Relaxed structures from a DFT study of Ti on Si's site in Si2ON2 (Cmc21)

They can include metastable forms and reference structures, such as a clean host or a free molecule. Learned potentials proposed many of the starting structures, and made any amorphous part.

A periodic cell (N64O32Si63Ti), relaxed in r2SCAN:
160
Lattice="-8.8846 0 9.712 8.8846 0 9.712 -8.8846 11.0019 0" pbc="T T T"
N -6.353 7.53 0.748
Si -2.925 1.931 2.444
Si -1.574 4.67 2.422
Si -6.009 7.415 2.43
Si -7.312 10.161 2.444
O -4.437 7.098 2.692
O -8.895 9.876 2.693
N -1.969 0.695 3.176
N 1.963 0.685 3.172
N -2.513 3.441 3.179
N -6.944 6.183 3.183
N -6.391 8.919 3.196
Si -1.578 0.835 4.845
Si 1.571 0.828 4.846
Si -6.011 3.587 4.838
Si -2.871 3.59 4.855
Si -7.314 6.325 4.858
Si -1.571 6.337 4.85
Si -11.757 9.085 4.856
Si -6.015 9.072 4.864
O -0.002 1.151 5.078
O -4.442 3.923 5.098
O -8.884 6.657 5.106
O -4.444 9.405 5.11
N -6.363 2.068 5.572
N -2.49 2.081 5.606
N 2.487 2.07 5.61
N -6.948 4.812 5.61
N -1.941 4.829 5.606
N -6.385 7.562 5.616
N -2.5 7.572 5.61
N -10.836 10.33 5.609
N -6.945 10.319 5.606
Si -5.985 1.932 7.24
Si -2.848 1.932 7.28
Si 2.849 1.922 7.282
Si -7.32 4.66 7.284
Si -1.569 4.683 7.278
Si 1.568 4.676 7.281
Si -11.752 7.426 7.286
Si -6.019 7.415 7.288
Si -2.873 7.423 7.283
Si -10.461 10.177 7.282
Si -7.319 10.172 7.279
Si -1.586 10.181 7.293
O -4.421 1.615 7.517
O 4.421 1.604 7.52
O -8.892 4.333 7.534
O -0.001 4.357 7.525
O -4.445 7.093 7.532
O -8.89 9.843 7.52
N -6.922 0.669 7.899
N -1.938 0.686 8.04
N 1.927 0.68 8.037
N -6.387 3.418 8.044
N -2.47 3.433 8.038
N 2.477 3.427 8.037
N -10.828 6.183 8.041
N -6.949 6.173 8.037
N -1.941 6.188 8.039
N 1.945 6.179 8.035
N -11.386 8.937 8.039
N -6.393 8.931 8.032
N -2.507 8.932 8.041
Si -1.58 0.834 9.716
Si 1.564 0.829 9.712
Ti -7.366 0.902 9.705
Si 7.169 0.853 9.731
Si -5.952 3.631 9.709
Si -2.836 3.599 9.708
Si 2.84 3.586 9.709
Si 5.956 3.602 9.711
Si -10.466 6.328 9.715
Si -7.321 6.328 9.71
Si -1.561 6.34 9.711
Si 1.569 6.324 9.707
Si -14.897 9.044 9.701
Si -11.76 9.084 9.711
Si -6.028 9.077 9.705
Si -2.885 9.072 9.713
O -4.391 4.021 9.902
O 4.396 3.989 9.936
O 0.006 6.698 9.949
O -13.333 9.409 9.944
O -0.007 1.161 9.966
O -9.082 1.309 10.048
O -8.893 6.646 9.963
O -4.456 9.398 9.954
N -2.515 2.077 10.472
N 2.505 2.066 10.462
N 6.201 2.069 10.463
N -6.222 2.153 10.521
N -10.843 4.814 10.464
N -6.93 4.827 10.465
N -1.896 4.824 10.469
N 1.888 4.806 10.46
N -11.387 7.575 10.468
N -6.394 7.568 10.459
N -2.502 7.569 10.468
N -15.839 10.233 10.49
N -10.838 10.326 10.47
N -6.952 10.318 10.459
N -1.978 10.322 10.473
Si 2.845 1.923 12.144
Si -7.308 4.666 12.137
Si -1.566 4.684 12.15
Si 1.558 4.678 12.141
Si -11.753 7.428 12.143
Si -6.016 7.416 12.129
Si -2.873 7.427 12.142
Si -10.454 10.175 12.141
Si -7.32 10.167 12.133
Si -1.586 10.187 12.141
Si -5.96 1.941 12.185
Si -2.849 1.93 12.156
O -8.884 4.341 12.372
O -0.004 4.348 12.422
O -4.444 7.089 12.378
O -8.887 9.819 12.376
O -4.404 1.59 12.478
O 4.403 1.594 12.46
N -1.908 0.691 12.896
N 1.906 0.684 12.881
N -6.378 3.444 12.92
N -2.497 3.447 12.9
N 2.494 3.442 12.881
N -10.819 6.186 12.888
N -6.949 6.181 12.887
N -1.942 6.193 12.899
N -11.391 8.942 12.896
N -6.375 8.931 12.873
N -2.504 8.937 12.895
Si -6.011 9.066 14.545
Si -1.564 0.832 14.577
Si 1.568 0.822 14.561
Si -6.016 3.586 14.586
Si -2.871 3.586 14.573
Si -7.314 6.33 14.56
Si -1.572 6.335 14.573
Si -11.756 9.084 14.571
O 0.004 1.163 14.842
O -4.442 3.907 14.833
O -8.884 6.663 14.812
O -4.446 9.406 14.811
N -2.5 2.073 15.321
N -6.947 4.825 15.324
N -1.944 4.825 15.328
N -6.375 7.559 15.31
N -2.497 7.577 15.325
N -10.831 10.324 15.327
N -6.969 10.286 15.274
Si -2.894 1.931 16.988
Si -1.58 4.669 17.003
Si -6.01 7.412 16.984
Si -7.319 10.144 16.951
O -4.439 7.094 17.237
O -8.893 9.865 17.249
N -6.395 8.917 17.737
N -1.997 0.679 17.757
N -2.524 3.437 17.754

A periodic cell (N64O32Si63Ti, charge -2), relaxed in r2SCAN:
160
Lattice="-8.8846 0 9.712 8.8846 0 9.712 -8.8846 11.0019 0" pbc="T T T"
N -6.36 7.556 0.737
Si -2.873 1.912 2.419
Si -1.572 4.669 2.425
Si -6.021 7.443 2.415
Si -7.344 10.184 2.384
O -4.447 7.109 2.685
O -8.906 9.863 2.749
N -1.967 0.68 3.203
N 1.944 0.688 3.183
N -2.492 3.431 3.188
N -6.941 6.188 3.172
N -6.406 8.938 3.181
Si 1.569 0.825 4.846
Si -6.001 3.584 4.836
Si -7.31 6.327 4.846
Si -6.028 9.081 4.842
Si -1.577 0.827 4.857
Si -2.861 3.58 4.854
Si -1.573 6.334 4.858
Si -11.75 9.08 4.851
O -0.004 1.15 5.113
O -4.431 3.924 5.09
O -8.884 6.647 5.091
O -4.452 9.399 5.098
N -6.356 2.072 5.565
N -2.495 2.075 5.618
N 2.494 2.064 5.618
N -6.929 4.82 5.598
N -1.935 4.822 5.614
N -6.392 7.57 5.606
N -2.499 7.571 5.617
N -10.84 10.324 5.623
N -6.947 10.32 5.613
Si -6.029 1.911 7.258
Si -2.877 1.929 7.286
Si 2.884 1.918 7.284
Si -7.308 4.666 7.276
Si -1.567 4.676 7.288
Si 1.579 4.673 7.29
Si -11.757 7.425 7.287
Si -6.019 7.422 7.278
Si -2.87 7.434 7.296
Si -10.471 10.179 7.292
Si -7.32 10.178 7.281
Si -1.574 10.182 7.309
O -4.445 1.61 7.517
O 4.451 1.584 7.524
O 0.005 4.348 7.536
O -8.889 4.407 7.47
O -4.446 7.097 7.52
O -8.895 9.86 7.534
N -6.983 0.67 7.858
N -1.957 0.686 8.048
N 1.938 0.686 8.038
N -6.378 3.433 8.031
N -2.483 3.431 8.044
N 2.509 3.431 8.038
N -10.841 6.186 8.045
N -6.94 6.182 8.032
N -1.942 6.184 8.041
N 1.945 6.183 8.034
N -11.392 8.935 8.045
N -6.403 8.931 8.029
N -2.51 8.934 8.048
O -9.067 2.264 9.279
Ti -7.715 1.094 9.616
Si -1.59 0.834 9.721
Si 1.563 0.832 9.709
Si 7.593 0.965 9.735
Si -11.732 3.549 9.725
Si -6 3.594 9.721
Si -2.866 3.595 9.713
Si 2.885 3.579 9.712
Si -10.47 6.331 9.716
Si -7.322 6.334 9.703
Si -1.571 6.341 9.717
Si 1.583 6.337 9.709
Si -14.949 9.126 9.717
Si -11.781 9.086 9.717
Si -6.03 9.079 9.702
Si -2.871 9.118 9.729
O -4.423 3.979 9.917
O -8.895 6.666 9.944
O -13.346 9.408 9.948
O -4.467 9.387 9.938
O -0.013 1.159 9.955
O 4.452 3.896 9.967
O 0.006 6.656 9.954
N -2.516 2.078 10.477
N 2.496 2.067 10.461
N 6.38 2.056 10.487
N -6.333 2.162 10.539
N -10.841 4.831 10.473
N -6.928 4.85 10.467
N -1.923 4.821 10.47
N 1.941 4.816 10.456
N -11.391 7.578 10.473
N -6.404 7.576 10.459
N -2.507 7.569 10.463
N -15.899 10.28 10.463
N -10.844 10.326 10.474
N -6.96 10.32 10.456
N -2.004 10.343 10.486
Si 2.868 1.924 12.135
Si -7.304 4.668 12.135
Si -1.57 4.677 12.146
Si 1.576 4.681 12.129
Si -11.76 7.427 12.147
Si -6.015 7.417 12.125
Si -2.869 7.434 12.135
Si -10.462 10.178 12.146
Si -7.316 10.175 12.132
Si -1.58 10.188 12.111
Si -6.004 1.937 12.156
Si -2.872 1.927 12.158
O 4.432 1.607 12.406
O -8.881 4.358 12.383
O 0.004 4.352 12.387
O -4.444 7.09 12.374
O -8.888 9.841 12.376
O -4.43 1.604 12.455
N -1.932 0.687 12.901
N 1.932 0.686 12.879
N -6.388 3.449 12.93
N -2.493 3.439 12.907
N 2.504 3.443 12.876
N -10.831 6.185 12.898
N -6.943 6.185 12.892
N -1.946 6.186 12.895
N -11.385 8.937 12.903
N -6.376 8.932 12.867
N -2.499 8.931 12.901
Si -6.012 9.065 14.542
Si -1.57 0.828 14.584
Si 1.578 0.821 14.564
Si -6.017 3.578 14.587
Si -2.871 3.574 14.584
Si -7.31 6.328 14.564
Si -1.576 6.329 14.568
Si -11.759 9.086 14.579
O 0.006 1.155 14.804
O -4.443 3.9 14.834
O -8.883 6.658 14.812
O -4.443 9.395 14.804
N -2.493 2.069 15.336
N -6.943 4.824 15.331
N -1.957 4.827 15.326
N -6.376 7.56 15.313
N -2.491 7.573 15.329
N -10.838 10.322 15.33
N -6.966 10.28 15.259
Si -2.84 1.898 17.029
Si -1.587 4.67 17.003
Si -6.014 7.431 16.995
Si -7.323 10.154 16.951
O -4.442 7.088 17.228
O -8.891 9.778 17.19
N -2.532 3.446 17.744
N -6.382 8.933 17.732
N -1.926 0.665 17.769

A periodic cell (N64O32Si63Ti, charge -3, atomic moments summing to 0.8 μB), relaxed in r2SCAN:
160
Lattice="-8.8846 0 9.712 8.8846 0 9.712 -8.8846 11.0019 0" pbc="T T T"
N -6.306 7.502 0.739
O 0.068 0.372 1.822
Si -2.857 1.89 2.413
Si -1.569 4.664 2.413
Si -6.014 7.468 2.437
Si -7.511 10.229 2.412
Si -10.171 10.304 2.353
O -4.436 7.082 2.687
O -8.883 9.449 3.028
N -2.027 0.659 3.239
N -2.491 3.429 3.171
N -6.929 6.189 3.185
N -6.368 8.953 3.181
N 2.104 0.628 3.275
Si -2.858 3.571 4.842
Si -1.569 6.329 4.842
Si -11.728 9.114 4.779
Si -6.025 9.091 4.826
Si -1.575 0.823 4.853
Si 1.599 0.814 4.864
Si -6.004 3.579 4.86
Si -7.301 6.339 4.855
O 0.01 1.131 5.088
O -4.428 3.916 5.087
O -8.877 6.629 5.117
O -4.442 9.393 5.123
N -6.366 2.075 5.601
N -2.483 2.081 5.625
N 2.468 2.09 5.646
N -6.923 4.826 5.615
N -1.934 4.82 5.599
N -6.389 7.579 5.618
N -2.499 7.563 5.597
N -10.834 10.328 5.628
N -6.924 10.318 5.651
Si -6.06 1.892 7.311
Si -2.887 1.928 7.285
Si 2.843 1.936 7.299
Si -7.299 4.671 7.289
Si -1.574 4.676 7.275
Si 1.571 4.684 7.29
Si -11.748 7.437 7.254
Si -6.017 7.43 7.282
Si -2.874 7.428 7.277
Si -10.461 10.179 7.282
Si -7.311 10.173 7.299
Si -1.589 10.171 7.261
O -4.455 1.617 7.531
O 4.415 1.643 7.521
O -8.884 4.363 7.509
O -0.002 4.353 7.524
O -4.446 7.084 7.518
O -8.887 9.864 7.558
N -7.023 0.69 7.937
N -1.951 0.689 8.044
N -6.383 3.441 8.049
N -2.49 3.438 8.035
N -10.83 6.188 8.023
N -6.944 6.191 8.04
N -1.938 6.186 8.026
N 1.954 6.184 8.036
N -11.369 8.929 8.037
N -2.518 8.928 8.018
N 1.936 0.685 8.06
N 2.476 3.44 8.057
N -6.39 8.932 8.054
Si 7.491 0.866 9.635
Si -1.582 0.833 9.713
Si 1.57 0.829 9.728
Si -11.744 3.543 9.71
Si -6.007 3.579 9.737
Si -2.866 3.601 9.705
Si 2.871 3.579 9.722
Si -10.46 6.326 9.698
Si -7.309 6.341 9.714
Si 1.597 6.327 9.717
Si -1.563 6.35 9.703
Si -14.914 9.066 9.723
Si -11.758 9.075 9.704
Si -6.002 9.086 9.72
Si -2.843 9.12 9.713
Ti -7.774 0.859 9.874
O 4.446 3.906 9.941
O -4.424 3.968 9.924
O -8.888 6.667 9.942
O 0.018 6.655 9.939
O -13.319 9.387 9.925
O -4.437 9.411 9.944
O -0.006 1.151 9.97
N -2.499 7.577 10.441
N -1.907 10.327 10.421
N 6.38 2.047 10.456
N -2.494 2.087 10.461
N 2.493 2.071 10.476
N -6.382 2.161 10.539
N -10.825 4.815 10.45
N -1.918 4.83 10.454
N 1.931 4.804 10.469
N -6.925 4.854 10.473
N -11.378 7.566 10.462
N -6.385 7.58 10.47
N -15.869 10.146 10.51
N -10.829 10.32 10.463
N -6.941 10.321 10.476
Si -2.857 1.947 12.138
Si -7.292 4.665 12.14
Si -1.564 4.708 12.132
Si 1.58 4.689 12.147
Si -11.762 7.418 12.133
Si -5.988 7.421 12.137
Si -2.838 7.504 12.131
Si -10.458 10.178 12.136
Si -6.009 1.911 12.157
Si 2.868 1.929 12.151
Si -7.305 10.174 12.151
O 4.434 1.629 12.384
O -4.411 1.652 12.41
O -8.876 4.369 12.374
O 0.005 4.363 12.387
O -4.416 7.103 12.368
O -8.884 9.844 12.377
N -2.501 9.011 12.833
N -1.923 0.697 12.878
N 1.938 0.687 12.899
N -6.391 3.439 12.933
N 2.494 3.441 12.898
N -2.481 3.461 12.886
N -10.819 6.182 12.881
N -6.925 6.185 12.895
N -1.93 6.216 12.878
N -11.387 8.933 12.881
N -6.373 8.93 12.886
Si -1.571 0.83 14.562
Si 1.581 0.825 14.589
Si -6.024 3.579 14.586
Si -2.874 3.591 14.555
Si -7.3 6.334 14.564
Si -1.566 6.351 14.551
Si -11.765 9.077 14.556
Si -5.999 9.081 14.562
O 0 1.165 14.802
O -4.446 3.913 14.822
O -8.879 6.656 14.797
O -4.428 9.401 14.804
N -2.515 2.075 15.294
N -6.94 4.831 15.335
N -1.952 4.835 15.31
N -6.372 7.565 15.313
N -2.485 7.595 15.298
N -10.823 10.31 15.281
N -6.959 10.291 15.288
Si -2.888 1.912 16.975
Si -1.577 4.673 16.983
Si -6.01 7.437 16.992
Si -7.325 10.19 16.992
O -4.432 7.095 17.214
O -8.906 9.793 17.176
N -2.038 0.646 17.685
N -2.497 3.428 17.735
N -6.384 8.93 17.738

A periodic cell (N64O32Si63Ti, charge -1, atomic moments summing to 0.9 μB), relaxed in r2SCAN:
160
Lattice="-8.8846 0 9.712 8.8846 0 9.712 -8.8846 11.0019 0" pbc="T T T"
N -6.328 7.513 0.742
Si -2.957 1.936 2.441
Si -1.576 4.668 2.416
Si -6.006 7.422 2.427
Si -7.306 10.163 2.417
O -4.434 7.1 2.701
O -8.896 9.903 2.726
N -1.988 0.707 3.17
N 1.973 0.691 3.163
N -2.523 3.446 3.174
N -6.941 6.186 3.184
N -6.398 8.915 3.203
Si -1.586 0.845 4.838
Si 1.569 0.831 4.829
Si -6.015 3.585 4.843
Si -1.572 6.342 4.846
Si -11.761 9.093 4.849
Si -2.878 3.595 4.851
Si -7.312 6.326 4.859
Si -6.023 9.073 4.862
O -0.008 1.152 5.065
O -4.446 3.938 5.092
O -8.884 6.659 5.103
O -4.45 9.402 5.112
N -6.359 2.072 5.569
N -2.495 2.089 5.605
N 2.475 2.073 5.611
N -6.949 4.815 5.612
N -1.943 4.833 5.601
N -6.391 7.566 5.621
N -2.501 7.577 5.607
N -10.843 10.339 5.606
N -6.947 10.326 5.605
Si -6.024 1.912 7.263
Si -2.868 1.938 7.278
Si 2.837 1.925 7.281
Si -7.314 4.657 7.291
Si -1.572 4.688 7.274
Si 1.566 4.683 7.279
Si -11.753 7.429 7.282
Si -6.024 7.419 7.29
Si -2.878 7.43 7.282
Si -10.467 10.187 7.279
Si -7.321 10.179 7.276
Si -1.586 10.184 7.289
O -4.435 1.631 7.513
O 4.409 1.613 7.51
O -8.894 4.341 7.526
O -0.004 4.367 7.521
O -4.449 7.096 7.529
O -8.894 9.854 7.515
N -6.967 0.672 7.863
N -1.95 0.692 8.04
N 1.92 0.684 8.041
N -6.378 3.43 8.046
N -2.462 3.435 8.035
N 2.462 3.427 8.038
N -10.83 6.185 8.04
N -6.954 6.179 8.039
N -1.944 6.194 8.037
N 1.948 6.179 8.034
N -11.38 8.938 8.033
N -6.394 8.938 8.033
N -2.517 8.938 8.039
Si -1.596 0.844 9.717
Si 1.555 0.833 9.716
Si 7.148 0.897 9.724
Si -5.922 3.622 9.715
Si -2.839 3.62 9.703
Si 2.824 3.591 9.71
Si 5.929 3.604 9.709
Si -10.467 6.326 9.714
Si -7.318 6.322 9.713
Si 1.576 6.33 9.707
Si -1.554 6.352 9.708
Si -14.908 9.056 9.704
Si -11.762 9.086 9.705
Si -6.026 9.085 9.707
Si -2.878 9.092 9.712
Ti -7.436 0.968 9.76
O 4.373 4.024 9.924
O -4.371 4.113 9.859
O 0.011 6.715 9.94
O -13.329 9.401 9.926
O -0.019 1.168 9.965
O -9.181 1.517 10
O -8.893 6.639 9.967
O -4.454 9.409 9.959
N -2.534 2.091 10.475
N 2.497 2.07 10.467
N 6.102 2.062 10.455
N -6.103 2.172 10.539
N -10.855 4.812 10.459
N -6.921 4.827 10.466
N -1.88 4.832 10.466
N 1.867 4.804 10.46
N -11.383 7.579 10.467
N -6.394 7.573 10.456
N -2.495 7.582 10.464
N -15.843 10.194 10.494
N -10.844 10.332 10.468
N -6.957 10.322 10.462
N -1.961 10.344 10.462
Si -7.305 4.661 12.133
Si -1.563 4.697 12.148
Si 1.556 4.684 12.143
Si -11.753 7.431 12.141
Si -6.017 7.418 12.126
Si -2.871 7.441 12.137
Si -10.455 10.181 12.137
Si -7.324 10.17 12.138
Si -1.577 10.205 12.135
Si -2.851 1.939 12.166
Si 2.826 1.925 12.154
Si -5.932 1.952 12.183
O -8.886 4.345 12.368
O -0.006 4.359 12.434
O -4.442 7.096 12.372
O -8.891 9.809 12.366
O 4.379 1.594 12.492
O -4.386 1.598 12.562
N -1.894 0.7 12.889
N 1.888 0.687 12.886
N 2.486 3.449 12.882
N -6.38 3.45 12.93
N -2.495 3.463 12.897
N -10.818 6.187 12.883
N -6.949 6.183 12.883
N -1.943 6.206 12.897
N -11.394 8.948 12.892
N -6.375 8.932 12.867
N -2.503 8.952 12.887
Si -6.021 9.068 14.544
Si -1.564 0.837 14.575
Si 1.568 0.82 14.579
Si -6.021 3.587 14.588
Si -2.876 3.592 14.57
Si -7.313 6.331 14.556
Si -1.572 6.341 14.572
Si -11.761 9.09 14.567
O 0 1.169 14.844
O -4.446 3.912 14.84
O -8.885 6.666 14.808
O -4.45 9.406 14.801
N -2.503 2.08 15.317
N -6.949 4.828 15.324
N -1.95 4.832 15.327
N -6.371 7.555 15.304
N -2.495 7.585 15.321
N -10.84 10.331 15.321
N -6.987 10.272 15.265
Si -2.902 1.932 16.982
Si -1.582 4.67 17.002
Si -6.013 7.42 16.983
Si -7.325 10.163 16.966
O -4.438 7.093 17.227
O -8.907 9.831 17.226
N -2.025 0.673 17.749
N -6.398 8.914 17.733
N -2.536 3.441 17.753

A periodic cell (N32O16Si31Ti, charge -3, atomic moments summing to 0.7 μB), relaxed in r2SCAN:
80
Lattice="8.8846 -5.5009 0 -8.8846 -5.5009 0 0 -5.5009 -9.712" pbc="T T T"
Si -1.247 -15.572 -9.665
Si -2.858 -13 -9.697
Si 2.909 -12.939 -9.706
Si -1.595 -10.205 -9.696
Si 1.582 -10.196 -9.71
Si -2.85 -7.402 -9.694
Si 2.848 -7.407 -9.701
O 4.465 -12.514 -9.589
O -4.433 -12.65 -9.471
O -0.008 -9.883 -9.483
N -6.964 -11.752 -8.967
N 1.959 -11.696 -8.957
N 2.52 -8.977 -8.969
N -2.524 -14.491 -8.936
N 2.661 -14.371 -8.889
N -1.955 -11.715 -8.944
N 6.899 -11.71 -8.914
N -2.528 -8.965 -8.946
Si 1.561 -6.31 -7.357
Si -1.554 -11.874 -7.285
Si 1.602 -11.867 -7.288
Si -5.96 -9.103 -7.279
Si -2.842 -9.101 -7.259
Si 2.861 -9.082 -7.292
Si 6.011 -9.124 -7.293
Si -1.551 -6.336 -7.304
O 0.022 -12.187 -7.041
O 4.431 -9.399 -6.992
O -4.393 -9.432 -6.915
O 0.007 -6.655 -6.942
N -2.467 -13.112 -6.516
N 2.522 -13.093 -6.512
N -1.908 -10.357 -6.523
N 6.902 -10.359 -6.493
N -6.883 -10.346 -6.512
N 1.951 -10.346 -6.54
N -2.45 -7.607 -6.499
N 2.483 -7.581 -6.542
Si 1.605 -10.216 -4.856
Si -6.004 -7.473 -4.854
Si 6.039 -7.454 -4.851
Si 2.881 -7.448 -4.892
Si 1.596 -4.718 -4.866
Si -1.548 -10.212 -4.841
Si -2.847 -7.468 -4.842
Si -1.572 -4.712 -4.848
O 0.027 -9.886 -4.617
O -4.426 -7.161 -4.6
O 4.461 -7.122 -4.639
O 0.012 -4.404 -4.623
N -1.941 -11.713 -4.092
N 1.946 -11.748 -4.149
N -6.381 -8.977 -4.093
N -2.463 -8.97 -4.084
N 2.539 -8.957 -4.148
N 6.414 -8.957 -4.082
N -1.965 -6.205 -4.079
N 1.977 -6.216 -4.095
Si 2.853 -9.128 -2.453
Si -2.825 -9.147 -2.392
Si -7.3 -6.366 -2.445
Si -1.594 -6.365 -2.41
Si 1.585 -6.363 -2.427
Si 7.34 -6.353 -2.398
Si -2.861 -3.594 -2.41
Si 2.893 -3.608 -2.419
O -8.868 -6.795 -2.294
O -0.004 -6.591 -2.252
O -4.421 -9.46 -2.212
O 4.448 -9.399 -2.212
N 1.926 -10.363 -1.854
N -1.924 -10.379 -1.658
N -6.361 -7.608 -1.686
N -2.533 -7.594 -1.682
N 2.483 -7.612 -1.675
N 6.429 -7.615 -1.654
N -1.973 -4.857 -1.652
N 1.964 -4.854 -1.67
O -0.243 -8.667 -0.441
Ti 1.102 -9.842 -0.063

A periodic cell (N32O16Si31Ti), relaxed in HSE06:
80
Lattice="8.8846 -5.5009 0 -8.8846 -5.5009 0 0 -5.5009 -9.712" pbc="T T T"
Si -1.572 -10.183 -9.705
Si 7.188 -10.144 -9.694
O -4.486 -12.53 -9.509
O 4.489 -12.504 -9.54
O 0.003 -9.867 -9.46
O -0.18 -15.178 -9.401
N -1.964 -11.69 -8.952
N 1.955 -11.696 -8.96
N 2.525 -8.968 -8.966
N 6.221 -8.933 -8.954
N 2.662 -14.371 -8.911
N 6.947 -11.679 -8.947
N -2.497 -8.932 -8.949
N 1.902 -6.262 -8.941
Si 1.575 -11.852 -7.288
Si -1.563 -11.841 -7.285
Si -2.835 -9.08 -7.267
Si 2.853 -9.093 -7.28
Si 5.965 -9.071 -7.263
Si -1.571 -6.312 -7.275
Si 1.569 -6.34 -7.271
Si -5.945 -9.075 -7.249
O 0.005 -12.196 -7.062
O -4.39 -9.421 -6.954
O 4.411 -9.408 -6.96
O -0.004 -6.621 -6.999
N -2.504 -13.065 -6.525
N 2.519 -13.073 -6.523
N -6.909 -10.325 -6.541
N -1.897 -10.321 -6.529
N 1.919 -10.333 -6.541
N 6.916 -10.309 -6.53
N -2.48 -7.565 -6.522
N 2.486 -7.583 -6.53
Si -1.551 -10.171 -4.85
Si 1.579 -10.185 -4.863
Si -6.004 -7.441 -4.859
Si -2.864 -7.422 -4.853
Si 2.884 -7.429 -4.869
Si 6.023 -7.416 -4.851
Si -1.57 -4.67 -4.862
Si 1.578 -4.687 -4.869
O 0.017 -9.846 -4.586
O -4.436 -7.114 -4.6
O 4.451 -7.094 -4.613
O 0.007 -4.366 -4.639
N -1.941 -11.675 -4.096
N 1.932 -11.714 -4.139
N -6.391 -8.949 -4.109
N -2.479 -8.929 -4.1
N 2.529 -8.943 -4.133
N 6.414 -8.921 -4.098
N -1.953 -6.173 -4.096
N 1.952 -6.196 -4.107
Si 2.91 -9.081 -2.469
Si -7.311 -6.359 -2.471
Si -2.885 -9.076 -2.436
Si 1.569 -6.354 -2.435
Si -1.574 -6.339 -2.426
Si 7.312 -6.319 -2.422
Si -2.836 -3.579 -2.428
Si 2.857 -3.602 -2.438
O 0.002 -12.119 -2.182
O -4.455 -9.402 -2.203
O 4.475 -9.385 -2.196
O -0.003 -6.677 -2.198
N 1.985 -10.345 -1.797
N -1.995 -10.328 -1.663
N -6.42 -7.603 -1.684
N -2.509 -7.573 -1.668
N 2.489 -7.599 -1.669
N 6.434 -7.585 -1.666
N -1.935 -4.83 -1.666
N 1.944 -4.848 -1.676
Si -2.923 -7.406 -0.002
Si 2.93 -7.389 -0.007
Si 1.574 -4.693 -0.002
Ti -7.365 -4.602 -0.014
Si 2.849 -1.95 -0.013
Si -2.841 -1.919 -0.003

A periodic cell (N32O16Si31Ti, charge -1, net moment 1 μB), relaxed in HSE06:
80
Lattice="8.8846 -5.5009 0 -8.8846 -5.5009 0 0 -5.5009 -9.712" pbc="T T T"
Ti 1.444 -15.551 -9.676
Si -1.577 -10.192 -9.705
Si 1.585 -10.219 -9.707
Si 7.174 -10.11 -9.698
O 4.515 -12.43 -9.572
O -4.506 -12.514 -9.541
O 0.003 -9.895 -9.46
O -0.277 -14.98 -9.445
N -1.98 -11.704 -8.959
N 1.959 -11.725 -8.963
N 6.984 -11.672 -8.961
N 2.547 -9 -8.972
N 6.12 -8.955 -8.965
N -2.499 -8.929 -8.95
N -6.092 -8.879 -8.906
N 1.863 -6.319 -8.939
Si -1.561 -11.855 -7.296
Si 1.583 -11.877 -7.291
Si -5.911 -9.082 -7.261
Si -2.827 -9.084 -7.263
Si 2.836 -9.109 -7.279
Si 5.934 -9.078 -7.27
Si 1.574 -6.358 -7.297
Si -1.559 -6.302 -7.283
O 0.004 -12.218 -7.075
O -0.006 -6.601 -6.955
O -4.364 -9.43 -6.882
O 4.391 -9.42 -6.919
N -6.893 -10.336 -6.558
N -2.515 -13.071 -6.535
N 2.522 -13.091 -6.517
N 1.905 -10.352 -6.54
N -1.874 -10.327 -6.541
N 6.902 -10.306 -6.536
N -2.474 -7.561 -6.533
N 2.472 -7.604 -6.523
Si -1.544 -10.18 -4.857
Si 1.588 -10.207 -4.851
Si -6.016 -7.458 -4.856
Si 2.876 -7.451 -4.871
Si -2.866 -7.429 -4.863
Si 6.017 -7.422 -4.858
Si -1.575 -4.675 -4.87
Si 1.583 -4.707 -4.888
O 0.006 -4.383 -4.659
O 0.019 -9.858 -4.587
O -4.44 -7.136 -4.602
O 4.446 -7.1 -4.621
N -1.948 -11.681 -4.106
N 1.915 -11.745 -4.146
N -6.396 -8.97 -4.112
N 2.54 -8.959 -4.137
N -2.475 -8.935 -4.109
N 6.413 -8.926 -4.1
N -1.961 -6.178 -4.1
N 1.947 -6.211 -4.109
Si 2.877 -9.121 -2.45
Si -7.315 -6.349 -2.458
Si -2.893 -9.093 -2.447
Si -1.577 -6.351 -2.427
Si 1.579 -6.374 -2.433
Si 7.31 -6.332 -2.429
Si -2.851 -3.59 -2.429
Si 2.84 -3.61 -2.438
O -0.011 -12.162 -2.211
O -4.464 -9.409 -2.225
O 4.466 -9.396 -2.203
O -0.004 -6.682 -2.21
N 1.939 -10.351 -1.831
N -2.02 -10.35 -1.669
N -6.436 -7.622 -1.686
N -2.515 -7.589 -1.675
N 2.506 -7.606 -1.669
N 6.434 -7.6 -1.67
N 1.939 -4.864 -1.674
N -1.939 -4.84 -1.667
Si -2.954 -7.417 -0.009
Si 2.967 -7.417 0
Si -2.833 -1.905 -0.007
Si 2.817 -1.947 -0.007
